Relaxed structures: Nb2Se5

The crystal structure of Nb2Se5 at 2 GPa was changed from I4/mmm to P2/m or Pbam. The composition was held, and the atoms and the lattice relaxed at 2 GPa within each structure's symmetry.

Nb2Se5 (I4/mmm), at 2 GPa, relaxed in PBEsol (GPAW):
{"group": "I4/mmm", "cell": {"a": 6.752, "c": 11.378}, "sites": [["Nb", "4e", 0, 0, 0.2059], ["Se", "2a", 0, 0, 0], ["Se", "8f", 0.25, 0.25, 0.25]]}

Nb2Se5 (P2/m), at 2 GPa, relaxed in PBEsol (GPAW):
{"group": "P2/m", "cell": {"a": 5.056, "b": 4.93, "c": 7.876, "beta": 108.5}, "sites": [["Nb", "2m", 0.1623, 0, 0.8269], ["Se", "1c", 0, 0, 0.5], ["Se", "2m", 0.3389, 0, 0.1764], ["Se", "2n", 0.1683, 0.5, 0.8379]]}

Nb2Se5 (Pbam), at 2 GPa, relaxed in PBEsol (GPAW):
{"group": "Pbam", "cell": {"a": 7.727, "b": 12.566, "c": 3.805}, "sites": [["Nb", "4h", 0.1965, 0.4391, 0.5], ["Se", "2b", 0, 0, 0.5], ["Se", "4g", 0.249, 0.3197, 0], ["Se", "4h", 0.1138, 0.6258, 0.5]]}
